Crystal record: Ag6TiV2F18 (P1)

The starting structure is that of Na2TiF6 (P321), with the Ti on one of its sites replaced by V, and Na replaced by Ag.

Method
VASP relaxed the atoms and the lattice in PBE+U, with PBE PAW potentials (F, Ti_pv, V_pv, Ag), a 520 eV cutoff, Gaussian smearing of 0.05 eV, U = 3.25 eV on V d and 3×3×4 k-points along the computed cell's own vectors. r2SCAN was run once at that geometry, with no U, from the same starting spins. The spins are collinear and spin–orbit coupling is left out, so no moment has an orbital part. An atom's moment is the part within a sphere round it, so the atoms' moments needn't add up to the cell's. In a test, such moments on V to Ni lay typically 0.2 to 0.4 μB from measured ordered moments. In a test, a search of spin orders like the one below ended with antiparallel spins for three in four known antiferromagnets, and with parallel ones for seven in eight ferromagnets.

Computing times, on virtual CPUs of a shared Intel Xeon server
Method | k-points | Work | Runs | Total CPU time
PBE+U (VASP) | 3×3×4 | 1 cell of 27 atoms, relaxed | 23 | 35 h
r2SCAN (VASP) | 3×3×4 | 1 cell of 27 atoms, fixed geometry | 1 | 3.9 h
A total includes any relaxation, mostly from another method's geometry, and further runs for band edges, spin states, other properties or references, whose cells and meshes can differ.

The relaxed crystal lies within 0.1 Å of the higher symmetry C2. In a test of crystals so near a higher symmetry, about one in twenty had stopped over 1 meV per atom short of its minimum. The PBE+U formation energy is against the pure elements, each relaxed by the same method but with no U on V. It includes the fitted corrections of Wang et al. (2021) that the Materials Project uses: −0.462 eV for each F and −1.700 eV for each V. In a test on known compounds, such values lay typically 0.05 eV per atom from measured enthalpies, and over 0.18 in one case of ten. It doesn't show whether the crystal is stable against other compounds.

Structure
The crystal is triclinic (P1). Its 27-atom cell in JSON:
{"lattice_angstrom": [[9.8202, 0.0883, -0.0344], [-4.8336, 8.3406, 0.0012], [-0.0186, -0.01, 5.3844]], "species": ["F", "F", "F", "F", "F", "F", "F", "F", "F", "F", "F", "F", "F", "F", "F", "F", "F", "F", "Ti", "V", "V", "Ag", "Ag", "Ag", "Ag", "Ag", "Ag"], "fractional": [[0.4829, 0.2615, 0.29], [0.1862, 0.0998, 0.8085], [0.4419, 0.6037, 0.2984], [0.2607, 0.4817, 0.703], [0.1503, 0.5543, 0.3001], [0.8133, 0.9132, 0.1896], [0.0708, 0.8827, 0.2056], [0.9278, 0.8109, 0.7927], [0.1019, 0.1767, 0.2059], [0.2304, 0.7414, 0.7082], [0.898, 0.0742, 0.7913], [0.6005, 0.4541, 0.6944], [0.3993, 0.8551, 0.3042], [0.7698, 0.5115, 0.2912], [0.5572, 0.159, 0.6966], [0.8489, 0.4026, 0.6976], [0.7389, 0.221, 0.2928], [0.5172, 0.7789, 0.7066], [0.9997, 0.9947, 0.999], [0.6671, 0.3348, 0.4936], [0.3324, 0.6683, 0.5037], [0.6138, 0.9959, 0.0068], [0.3861, 0.3826, 0.9906], [0.2836, 0.008, 0.4864], [0.9993, 0.2862, 0.498], [0.7149, 0.7234, 0.512], [0.9994, 0.6108, 0.9987]]}

Spin moments in μB, in the same order of atoms:
PBE+U: 0.01 0.00 −0.02 0.00 0.00 0.00 0.00 0.00 0.00 −0.02 0.00 0.01 0.01 −0.02 −0.02 0.00 0.00 0.01 0.00 1.01 1.01 −0.01 −0.01 −0.01 0.00 −0.01 −0.01
r2SCAN: 0.01 0.00 −0.03 0.01 0.00 0.00 0.00 0.00 0.00 −0.03 0.00 0.01 0.01 −0.03 −0.03 0.00 0.01 0.01 0.00 1.00 1.00 −0.01 −0.01 −0.01 0.00 −0.01 −0.01

Results
Net spin moment of the 27-atom cell: PBE+U gives 2.00 μB, r2SCAN gives 2.00 μB
Formation energy: PBE+U gives −2.410 eV/atom
Volume: PBE+U gives 16.42 Å³ per atom

In PBE+U the state given has parallel spins, and a gap at the computed k-points. Its spins started with sizes of 0.6 μB on Ti and 3 μB on V. The crystal was first relaxed from a start with parallel spins, and one other pattern of signs was then tried at that geometry. The first state was taken further. The other had antiparallel spins that cancel, and lay 35 meV per atom of V above it. An order that wasn't tried may lie lower. While the symmetry was kept, the lowest of these states had partly filled d levels and no gap. So it was relaxed again with no symmetry, which lets the d orbitals fill otherwise. That lowered it by 30 meV per atom, and gave the structure and values here. The orders weren't compared again. Any distortions of under 0.02 Å were then averaged out. The crystal started in the space group P321 and ended in P1. That change may belong to this one state at 0 K, and need not be seen in a sample.